Relaxed structures: GeO2

Shear strain was applied to GeO2 between [010] and [100]. The strain is the decrease of the right angle between them, in hundredths of a radian. Only the atoms relaxed in the strained cells.

GeO2 (Pbcn), +1.5% shear strain between [010] and [100], relaxed in r2SCAN (our DFT code):
{"group": "P2_1/c", "cell": {"a": 4.311, "b": 4.771, "c": 6.801, "beta": 128.47}, "sites": [["Ge", "4e", 0.1605, 0.2498, 0.6579], ["O", "4e", 0.1186, 0.0788, 0.3864], ["O", "4e", 0.3447, 0.5799, 0.613]]}

GeO2 (Pbcn), +1.5% shear strain between [010] and [100], relaxed in PBEsol (our DFT code):
{"group": "P2_1/c", "cell": {"a": 4.326, "b": 4.791, "c": 6.826, "beta": 128.46}, "sites": [["Ge", "4e", 0.161, 0.2498, 0.6585], ["O", "4e", 0.1208, 0.078, 0.3878], ["O", "4e", 0.3439, 0.5794, 0.6116]]}

GeO2 (Pbcn), +1.5% shear strain between [010] and [100], relaxed in r2SCAN+D3(BJ)-ATM (our DFT code):
{"group": "P2_1/c", "cell": {"a": 4.303, "b": 4.764, "c": 6.79, "beta": 128.46}, "sites": [["Ge", "4e", 0.1605, 0.2498, 0.658], ["O", "4e", 0.119, 0.0788, 0.3866], ["O", "4e", 0.3448, 0.58, 0.6129]]}

GeO2 (Pbcn), +1.5% shear strain between [010] and [100], relaxed in TM (VASP):
{"group": "P2_1/c", "cell": {"a": 4.328, "b": 4.794, "c": 6.839, "beta": 128.39}, "sites": [["Ge", "4e", 0.1624, 0.2498, 0.161], ["O", "4e", 0.1222, 0.0778, 0.3889], ["O", "4e", 0.3439, 0.5792, 0.6109]]}

GeO2 (Pbcn), +3% shear strain between [010] and [100], relaxed in r2SCAN (our DFT code):
{"group": "P2_1/c", "cell": {"a": 4.311, "b": 4.771, "c": 6.751, "beta": 127.94}, "sites": [["Ge", "4e", 0.1633, 0.2495, 0.6582], ["O", "4e", 0.1186, 0.0782, 0.3861], ["O", "4e", 0.3442, 0.5804, 0.6127]]}

GeO2 (Pbcn), +3% shear strain between [010] and [100], relaxed in PBEsol (our DFT code):
{"group": "P2_1/c", "cell": {"a": 4.326, "b": 4.791, "c": 6.776, "beta": 127.94}, "sites": [["Ge", "4e", 0.1638, 0.2496, 0.6587], ["O", "4e", 0.1209, 0.0773, 0.3875], ["O", "4e", 0.3433, 0.58, 0.6113]]}

GeO2 (Pbcn), +3% shear strain between [010] and [100], relaxed in r2SCAN+D3(BJ)-ATM (our DFT code):
{"group": "P2_1/c", "cell": {"a": 4.303, "b": 4.764, "c": 6.74, "beta": 127.94}, "sites": [["Ge", "4e", 0.1633, 0.2495, 0.6582], ["O", "4e", 0.119, 0.0782, 0.3862], ["O", "4e", 0.3443, 0.5805, 0.6126]]}

GeO2 (Pbcn), +4.5% shear strain between [010] and [100], relaxed in r2SCAN (our DFT code):
{"group": "P2_1/c", "cell": {"a": 4.312, "b": 4.771, "c": 6.701, "beta": 127.42}, "sites": [["Ge", "4e", 0.1664, 0.2492, 0.6586], ["O", "4e", 0.1186, 0.0777, 0.3858], ["O", "4e", 0.3438, 0.5809, 0.6125]]}

GeO2 (Pbcn), +4.5% shear strain between [010] and [100], relaxed in PBEsol (our DFT code):
{"group": "P2_1/c", "cell": {"a": 4.327, "b": 4.791, "c": 6.725, "beta": 127.42}, "sites": [["Ge", "4e", 0.1669, 0.2493, 0.6591], ["O", "4e", 0.121, 0.0766, 0.3872], ["O", "4e", 0.3428, 0.5806, 0.611]]}

GeO2 (Pbcn), +4.5% shear strain between [010] and [100], relaxed in r2SCAN+D3(BJ)-ATM (our DFT code):
{"group": "P2_1/c", "cell": {"a": 4.304, "b": 4.764, "c": 6.689, "beta": 127.42}, "sites": [["Ge", "4e", 0.1664, 0.2493, 0.6586], ["O", "4e", 0.119, 0.0776, 0.3859], ["O", "4e", 0.3438, 0.581, 0.6123]]}
